Relaxed structures: TaNbN2

In TaNbN2, every Nb atom was replaced by Cr or W. Each began in the structure of TaNbN2, and the atoms and the lattice relaxed within its symmetry.

TaNbN2 (P-3m1), relaxed in revTPSS (VASP):
{"group": "P-3m1", "cell": {"a": 2.909, "c": 17.649}, "sites": [["N", "2d", "1/3", "2/3", 0.2489], ["N", "2d", "1/3", "2/3", 0.5833], ["N", "2d", "1/3", "2/3", 0.9166], ["Nb", "1b", 0, 0, 0.5], ["Nb", "2c", 0, 0, 0.3339], ["Ta", "1a", 0, 0, 0], ["Ta", "2c", 0, 0, 0.1672]]}

TaNbN2 (P-3m1), relaxed in WC (SIESTA):
{"group": "P-3m1", "cell": {"a": 2.909, "c": 17.553}, "sites": [["N", "2d", "1/3", "2/3", 0.2484], ["N", "2d", "1/3", "2/3", 0.5834], ["N", "2d", "1/3", "2/3", 0.9167], ["Nb", "1b", 0, 0, 0.5], ["Nb", "2c", 0, 0, 0.3337], ["Ta", "1a", 0, 0, 0], ["Ta", "2c", 0, 0, 0.1671]]}

TaWN2 (P-3m1), relaxed in revTPSS (VASP):
{"group": "P-3m1", "cell": {"a": 2.869, "c": 17.558}, "sites": [["N", "2d", "1/3", "2/3", 0.2532], ["N", "2d", "1/3", "2/3", 0.5824], ["N", "2d", "1/3", "2/3", 0.9152], ["Ta", "1a", 0, 0, 0], ["Ta", "2c", 0, 0, 0.1687], ["W", "1b", 0, 0, 0.5], ["W", "2c", 0, 0, 0.3355]]}

TaWN2 (P-3m1), relaxed in WC (SIESTA):
{"group": "P-3m1", "cell": {"a": 2.869, "c": 17.433}, "sites": [["N", "2d", "1/3", "2/3", 0.2535], ["N", "2d", "1/3", "2/3", 0.5823], ["N", "2d", "1/3", "2/3", 0.9151], ["Ta", "1a", 0, 0, 0], ["Ta", "2c", 0, 0, 0.1688], ["W", "1b", 0, 0, 0.5], ["W", "2c", 0, 0, 0.3356]]}

TaWN2 (P-3m1), held on the lattice of TaNbN2, relaxed in r2SCAN (VASP):
{"group": "P-3m1", "cell": {"a": 2.917, "c": 17.621}, "sites": [["N", "2d", "1/3", "2/3", 0.2539], ["N", "2d", "1/3", "2/3", 0.5821], ["N", "2d", "1/3", "2/3", 0.9149], ["Ta", "1a", 0, 0, 0], ["Ta", "2c", 0, 0, 0.1692], ["W", "1b", 0, 0, 0.5], ["W", "2c", 0, 0, 0.336]]}

TaWN2 (P-3m1), held on the lattice of TaNbN2, relaxed in PBEsol (VASP):
{"group": "P-3m1", "cell": {"a": 2.899, "c": 17.513}, "sites": [["N", "2d", "1/3", "2/3", 0.2542], ["N", "2d", "1/3", "2/3", 0.582], ["N", "2d", "1/3", "2/3", 0.9149], ["Ta", "1a", 0, 0, 0], ["Ta", "2c", 0, 0, 0.1691], ["W", "1b", 0, 0, 0.5], ["W", "2c", 0, 0, 0.336]]}

TaWN2 (P-3m1), held on the lattice of TaNbN2, relaxed in revTPSS (VASP):
{"group": "P-3m1", "cell": {"a": 2.909, "c": 17.649}, "sites": [["N", "2d", "1/3", "2/3", 0.2534], ["N", "2d", "1/3", "2/3", 0.5823], ["N", "2d", "1/3", "2/3", 0.9151], ["Ta", "1a", 0, 0, 0], ["Ta", "2c", 0, 0, 0.169], ["W", "1b", 0, 0, 0.5], ["W", "2c", 0, 0, 0.3357]]}

TaWN2 (P-3m1), held on the lattice of TaNbN2, relaxed in WC (SIESTA):
{"group": "P-3m1", "cell": {"a": 2.909, "c": 17.552}, "sites": [["N", "2d", "1/3", "2/3", 0.2538], ["N", "2d", "1/3", "2/3", 0.5821], ["N", "2d", "1/3", "2/3", 0.915], ["Ta", "1a", 0, 0, 0], ["Ta", "2c", 0, 0, 0.169], ["W", "1b", 0, 0, 0.5], ["W", "2c", 0, 0, 0.3359]]}
